Crystal record: Mo2AsSb (P-6m2)

Mo2AsSb was derived from Mo2AsP (P-6m2; itself made from TaP by substitution) by replacing P by Sb.

How was it computed?
Structure relaxed by PBEsol in a DFT program. Relaxed separately: the machine-learned potential PET-OMAD-S.

Computing times, on virtual CPUs of a shared Intel Xeon (Granite Rapids) server
Method | k-points | Work | Runs | Total CPU time
PBEsol | 13×13×6 | 5 cells of 4 atoms, relaxed, some with phonons, elastic constants, plasma energy and resistivity | 131 | 7 h
r2SCAN | 13×13×6 | 5 cells of 4 atoms, relaxed, some with phonons, elastic constants and resistivity | 78 | 21 h
PET-OMAD-S | n/a | 5 cells of 4 atoms, relaxed, some with phonons and elastic constants | 109 | 1.7 min
This crystal was computed as one of a series. A total includes any relaxation, mostly from another method's geometry, and further runs for band edges, spin states, other properties or references, whose cells and meshes can differ.

The plasma energy is the unscreened one, from the bands' slopes on the Fermi surface, which was sampled on a fine grid of its own, and not on the k-mesh. It is not the plasmon's energy, which is shifted by transitions between bands. Among metals that have been measured, Drude fits to optical data mostly come within 10% of such values for simple and noble metals. They are up to about 40% lower for transition metals and their compounds, and lower still for strongly correlated ones. The mean over directions is a root mean square. The resistivity is only the part that phonons cause in a perfect, ordered crystal, by the Boltzmann equation with harmonic phonons and no thermal expansion. In tests, half of 39 compounds measured 1.2 to 2 times PBEsol's, in part from their defects. A third measured more, carbides often several times as much, and a few somewhat less. The mean over directions is the inverse of the mean conductivity, and is near a polycrystal's value.

What does the calculation predict?
Method | Formation energy (eV/atom) | Volume per atom (Å³) | Resistivity from phonons at 300 K (mean over directions), in μΩ cm | Drude plasma energy (mean over directions), in eV
PBEsol | −0.026 | 17.43 | 21.3 | 4.68
PET-OMAD-S | −0.055 | 17.31 | n/a | n/a

It has no band gap in PBEsol, and the states at the Fermi level are mainly Mo d.

What is known of its stability?
At 0 K, PBEsol finds no imaginary vibration in a supercell of 72 atoms.

Where are the atoms?
The crystal is hexagonal (P-6m2). Its primitive cell in JSON:
{"lattice_angstrom": [[3.3922, 0.0, 0.0], [-1.6961, 2.9377, 0.0], [0.0, 0.0, 6.9949]], "species": ["Sb", "As", "Mo", "Mo"], "fractional": [[0.0, 0.0, 0.5], [0.0, 0.0, 0.0], [0.6667, 0.3333, 0.7696], [0.6667, 0.3333, 0.2304]]}